Computed properties of MgMnCu2N (P4/mmm)

MgMnCu2N was derived from MgCoNi2N (P4/mmm) by replacing Co by Mn, then replacing Ni by Cu.

How was it computed?
PBEsol: plane-wave DFT (VASP), gave the structure
HSE06: hybrid DFT (VASP), at the PBEsol geometry

Computing times, on virtual CPUs of a shared Intel Xeon server
Method | k-points | One run
PBEsol (VASP) | 9×9×9 | not given
OFR2 (VASP) | 9×9×9 | not given
LAK (VASP) | 9×9×9 | not given
HSE06 (VASP) | 8×8×8 | not given
PBEsol+DMFT (w2dynamics) | 14×14×14 | 7 min on 8 CPUs
One run is the wall time to compute the 5-atom cell from scratch, at fixed geometry with those k-points, plus any analysis of its bands, orbitals and charges, which differs between methods. HSE06 (VASP) takes its exact exchange from every second k-point along each axis. DMFT's k-points and times are for primitive cells, which can have fewer atoms, and one run covers its bands and all the iterations of its loop.

The formation energy's elemental references include antiferromagnetic fcc Mn. The anisotropy is the energy with the spins across an axis, as a mean over such directions, less that with them along it. Here that axis is the crystal's main axis of symmetry. It is the spin-orbit part alone, with no dipolar or shape energy, for a perfectly ordered crystal at 0 K, from the magnetic force theorem on a finer k-mesh than the one listed (in the first method, 16×16×17). In tests on 17 metals, PBEsol gave the measured sign for 16, but came within a factor of two for only 10. HSE06 tends to make a metal's bands too wide and its moments too large, so a GGA is often nearer to measurement. Bulk MgMnCu2N was computed with parallel spins. At its relaxed geometry under PBEsol, the lower of two antiparallel starts ends about 60 meV per magnetic atom lower, so the moment, gap and stability given are not the ground state's.

What does the calculation predict?
Property | Method and value
Formation energy (eV/atom) | PBEsol gives 0.034
Spin moment per atom (μB) | PBEsol gives 0.49, HSE06 gives 0.62
Volume per atom (Å³) | PBEsol gives 11.91
Magnetocrystalline anisotropy (positive for an easy axis), in meV/atom | PBEsol gives −0.049

It has no band gap in PBEsol, and the states at the Fermi level are mainly Mn d. It has none in HSE06 either. Dynamical mean-field theory (PBEsol+DMFT in w2dynamics; U = 6.8 eV and J = 0.76 eV on Mn d; a static U of 6 eV on N p) describes the paramagnet at 600 K. Such results depend on U and J, and some true Mott insulators stay metals. The paramagnet is a bad metal, in which d electrons of Mn scatter too strongly to form quasiparticles, so it has no mass enhancement. It has unscreened d moments of up to 2.7 μB.

What is known of its stability?
At 0 K, the machine-learned potential MACE-MPA-0 finds it unstable, with imaginary vibration in a supercell of 40 atoms (down to 44i cm⁻¹). In PBEsol it is unstable against its elements.

Where are the atoms?
{"space_group": "P4/mmm (No. 123)", "abc_angstrom": [3.952, 3.952, 3.815], "angles": [90, 90, 90], "sites": [["N", "1d", 0.5, 0.5, 0.5], ["Mg", "1a", 0, 0, 0], ["Mn", "1c", 0.5, 0.5, 0], ["Cu", "2e", 0, 0.5, 0.5]]}